Relaxed structures: Ga3BN2As2

In Ga3BN2As2, every As atom was replaced by P or Sb. Each began in the structure of Ga3BN2As2, and the atoms and the lattice relaxed within its symmetry.

Ga3BN2P2 (Pm), held on the lattice of Ga3BN2As2, relaxed in PBEsol:
{"group": "Pm", "cell": {"a": 4.99, "b": 2.796, "c": 7.883, "beta": 92.2}, "sites": [["B", "1a", 0.9765, 0, 0.7066], ["Ga", "1a", 0.576, 0, 0.4243], ["Ga", "1b", 0.0547, 0.5, 0.055], ["Ga", "1b", 0.4885, 0.5, 0.7961], ["N", "1a", 0.6689, 0, 0.6838], ["N", "1b", 0.0924, 0.5, 0.7849], ["P", "1a", 0.0797, 0, 0.4453], ["P", "1b", 0.5633, 0.5, 0.104]]}
